Crystal record: Ti4V2Ge5 (Ibam)

The starting structure is a calculated one from the Alexandria database (agm005660426).

The DFT code relaxed the cell in r2SCAN, with the DFT code's soft PAW datasets, plane waves to 500 eV, Gaussian smearing of 0.1 eV. A copy was also relaxed with the machine-learned potential PET-OMat-S.

Computing times, on virtual CPUs of a shared Intel Xeon server
Method | k-points | One run
r2SCAN | 7×7×7 | 6.9 min on 4 CPUs
r2SCAN+rVV10 | 7×7×7 | 1.9 min on 4 CPUs
HSE06 | 7×7×7 | 3.6 min on 16 CPUs
HSE12 | 7×7×7 | 3.1 min on 16 CPUs
PET-OMat-S | n/a | under 1 s on 1 CPU
One run is the wall time to compute the 22-atom cell from scratch, at fixed geometry with those k-points, plus any analysis of its bands, orbitals and charges, which differs between methods.

Method | Formation energy (eV/atom) | Volume per atom (Å³) | Bulk modulus (GPa)
r2SCAN | −0.653 | 15.07 | n/a
PET-OMat-S | −0.607 | 15.35 | 138

It has no band gap in r2SCAN. It has none in HSE06 or HSE12 either.

At 0 K, PET-OMat-S finds no imaginary vibration in a supercell of 44 atoms.

The crystal is orthorhombic (Ibam). Its primitive cell in extended XYZ format, in Å:
22
Lattice="0 0 5.0781 7.8584 0 0 -3.9292 8.3086 2.5391" pbc="T T T"
Ti 0.86 2.384 2.539
Ti 3.069 5.925 5.078
Ti 4.789 5.925 2.539
Ti -0.86 2.384 5.078
Ti 1.886 7.24 2.539
Ti 2.043 1.069 5.078
Ti 5.815 1.069 2.539
Ti -1.886 7.24 5.078
V 0 5.129 3.809
V 3.929 3.179 3.809
V 3.929 3.179 1.27
V 0 5.129 6.348
Ge 0 0 3.809
Ge 0 0 1.27
Ge 4.697 1.156 5.078
Ge -0.768 7.152 2.539
Ge 0.768 7.152 5.078
Ge 3.161 1.156 2.539
Ge 5.521 4.757 5.078
Ge -1.592 3.552 2.539
Ge 1.592 3.552 5.078
Ge 2.337 4.757 2.539